Relaxed structures: SrCa5Se6

In SrCa5Se6, every Ca atom was replaced by Mg, Zn, Cd or Pb. Each began in the structure of SrCa5Se6, and the atoms and the lattice relaxed within its symmetry.

SrCa5Se6 (C2/m), relaxed in PBEsol (GPAW):
{"group": "C2/m", "cell": {"a": 7.27, "b": 12.592, "c": 7.269, "beta": 109.49}, "sites": [["Ca", "2d", 0, 0.5, 0.5], ["Ca", "4g", 0, 0.3329, 0], ["Ca", "4h", 0, 0.1656, 0.5], ["Se", "4i", 0.2439, 0.5, 0.2547], ["Se", "8j", 0.2446, 0.3295, 0.7457], ["Sr", "2a", 0, 0, 0]]}

SrZn5Se6 (C2/m), unstable to distortion according to a learned potential, relaxed in PBEsol (GPAW):
{"group": "C2/m", "cell": {"a": 6.684, "b": 11.667, "c": 6.698, "beta": 108.52}, "sites": [["Se", "4i", 0.2486, 0, 0.7044], ["Se", "8j", 0.2053, 0.3203, 0.7465], ["Sr", "2a", 0, 0, 0], ["Zn", "2d", 0, 0.5, 0.5], ["Zn", "4g", 0, 0.3076, 0], ["Zn", "4h", 0, 0.1576, 0.5]]}

SrZn5Se6 (C2/m), unstable to distortion according to a learned potential, relaxed in r2SCAN (VASP):
{"group": "C2/m", "cell": {"a": 6.731, "b": 11.905, "c": 6.78, "beta": 107.7}, "sites": [["Se", "4i", 0.2439, 0, 0.6964], ["Se", "8j", 0.2029, 0.3208, 0.7497], ["Sr", "2a", 0, 0, 0], ["Zn", "2d", 0, 0.5, 0.5], ["Zn", "4g", 0, 0.2964, 0], ["Zn", "4h", 0, 0.1563, 0.5]]}

SrCd5Se6 (C2/m), unstable to distortion according to a learned potential, relaxed in PBEsol (GPAW):
{"group": "C2/m", "cell": {"a": 7.003, "b": 12.148, "c": 7.0, "beta": 109.23}, "sites": [["Cd", "2d", 0, 0.5, 0.5], ["Cd", "4g", 0, 0.3303, 0], ["Cd", "4h", 0, 0.1635, 0.5], ["Se", "4i", 0.2414, 0.5, 0.2694], ["Se", "8j", 0.2307, 0.3237, 0.7445], ["Sr", "2a", 0, 0, 0]]}

SrPb5Se6 (C2/m), relaxed in PBEsol (GPAW):
{"group": "C2/m", "cell": {"a": 7.496, "b": 12.981, "c": 7.495, "beta": 109.46}, "sites": [["Pb", "2d", 0, 0.5, 0.5], ["Pb", "4g", 0, 0.3333, 0], ["Pb", "4h", 0, 0.1661, 0.5], ["Se", "4i", 0.2483, 0.5, 0.2501], ["Se", "8j", 0.249, 0.3324, 0.7495], ["Sr", "2a", 0, 0, 0]]}

SrPb5Se6 (C2/m), relaxed in r2SCAN (VASP):
{"group": "C2/m", "cell": {"a": 7.595, "b": 13.153, "c": 7.594, "beta": 109.46}, "sites": [["Pb", "2d", 0, 0.5, 0.5], ["Pb", "4g", 0, 0.3336, 0], ["Pb", "4h", 0, 0.1668, 0.5], ["Se", "4i", 0.2489, 0.5, 0.25], ["Se", "8j", 0.2494, 0.3328, 0.7498], ["Sr", "2a", 0, 0, 0]]}

SrPb5Se6 (C2/m), held on the lattice of SrCa5Se6, relaxed in HSE06 (VASP):
{"group": "C2/m", "cell": {"a": 7.35, "b": 12.733, "c": 7.349, "beta": 109.49}, "sites": [["Pb", "2d", 0, 0.5, 0.5], ["Pb", "4g", 0, 0.3331, 0], ["Pb", "4h", 0, 0.1659, 0.5], ["Se", "4i", 0.249, 0.5, 0.2496], ["Se", "8j", 0.2496, 0.3329, 0.7499], ["Sr", "2a", 0, 0, 0]]}

SrPb5Se6 (C2/m), held on the lattice of SrCa5Se6, relaxed in PBEsol (GPAW):
{"group": "C2/m", "cell": {"a": 7.27, "b": 12.592, "c": 7.269, "beta": 109.49}, "sites": [["Pb", "2d", 0, 0.5, 0.5], ["Pb", "4g", 0, 0.333, 0], ["Pb", "4h", 0, 0.1655, 0.5], ["Se", "4i", 0.2484, 0.5, 0.2492], ["Se", "8j", 0.2493, 0.3327, 0.7496], ["Sr", "2a", 0, 0, 0]]}

SrPb5Se6 (C2/m), held on the lattice of SrCa5Se6, relaxed in r2SCAN (VASP):
{"group": "C2/m", "cell": {"a": 7.352, "b": 12.733, "c": 7.35, "beta": 109.49}, "sites": [["Pb", "2d", 0, 0.5, 0.5], ["Pb", "4g", 0, 0.3332, 0], ["Pb", "4h", 0, 0.1661, 0.5], ["Se", "4i", 0.2492, 0.5, 0.2495], ["Se", "8j", 0.2497, 0.333, 0.75], ["Sr", "2a", 0, 0, 0]]}
